Relaxed structures: WFeRu6

Shear strain was applied to WFeRu6 between [001] and [110]. The strain is the decrease of the right angle between them, in hundredths of a radian. Indices refer to the conventional cell of the ordered crystal (P4/mmm). On the cubic axes of the simpler crystal in which Fe and W aren't told apart, [001] is of the type <100> and [110] is of the type <100>. Only the atoms relaxed in the strained cells.

WFeRu6 (P4/mmm), +1.12% shear strain between [001] and [110], spin-polarized, not the ground state, relaxed in PBEsol:
{"group": "C2/m", "cell": {"a": 7.542, "b": 7.542, "c": 3.763, "beta": 90.64}, "sites": [["Fe", "2b", 0, 0.5, 0], ["Ru", "4e", 0.25, 0.25, 0], ["Ru", "4h", 0, 0.2584, 0.5], ["Ru", "4i", 0.2416, 0.5, 0.4997], ["W", "2a", 0, 0, 0]]}

WFeRu6 (P4/mmm), +1.12% shear strain between [001] and [110], spin-polarized, not the ground state, relaxed in r2SCAN:
{"group": "C2/m", "cell": {"a": 7.589, "b": 7.589, "c": 3.804, "beta": 90.64}, "sites": [["Fe", "2b", 0, 0.5, 0], ["Ru", "4e", 0.25, 0.25, 0], ["Ru", "4h", 0, 0.2558, 0.5], ["Ru", "4i", 0.2442, 0.5, 0.4994], ["W", "2a", 0, 0, 0]]}

WFeRu6 (P4/mmm), +2.25% shear strain between [001] and [110], spin-polarized, not the ground state, relaxed in PBEsol:
{"group": "C2/m", "cell": {"a": 7.542, "b": 7.542, "c": 3.763, "beta": 91.29}, "sites": [["Fe", "2b", 0, 0.5, 0], ["Ru", "4e", 0.25, 0.25, 0], ["Ru", "4h", 0, 0.2584, 0.5], ["Ru", "4i", 0.2417, 0.5, 0.4994], ["W", "2a", 0, 0, 0]]}

WFeRu6 (P4/mmm), +2.25% shear strain between [001] and [110], spin-polarized, not the ground state, relaxed in r2SCAN:
{"group": "C2/m", "cell": {"a": 7.589, "b": 7.589, "c": 3.804, "beta": 91.29}, "sites": [["Fe", "2b", 0, 0.5, 0], ["Ru", "4e", 0.25, 0.25, 0], ["Ru", "4h", 0, 0.2558, 0.5], ["Ru", "4i", 0.2443, 0.5, 0.4988], ["W", "2a", 0, 0, 0]]}

WFeRu6 (P4/mmm), +3.38% shear strain between [001] and [110], spin-polarized, not the ground state, relaxed in PBEsol:
{"group": "C2/m", "cell": {"a": 7.543, "b": 7.542, "c": 3.764, "beta": 91.94}, "sites": [["Fe", "2b", 0, 0.5, 0], ["Ru", "4e", 0.25, 0.25, 0], ["Ru", "4h", 0, 0.2585, 0.5], ["Ru", "4i", 0.2418, 0.5, 0.499], ["W", "2a", 0, 0, 0]]}

WFeRu6 (P4/mmm), +3.38% shear strain between [001] and [110], spin-polarized, not the ground state, relaxed in r2SCAN:
{"group": "C2/m", "cell": {"a": 7.59, "b": 7.589, "c": 3.805, "beta": 91.94}, "sites": [["Fe", "2b", 0, 0.5, 0], ["Ru", "4e", 0.25, 0.25, 0], ["Ru", "4h", 0, 0.2559, 0.5], ["Ru", "4i", 0.2444, 0.5, 0.4982], ["W", "2a", 0, 0, 0]]}
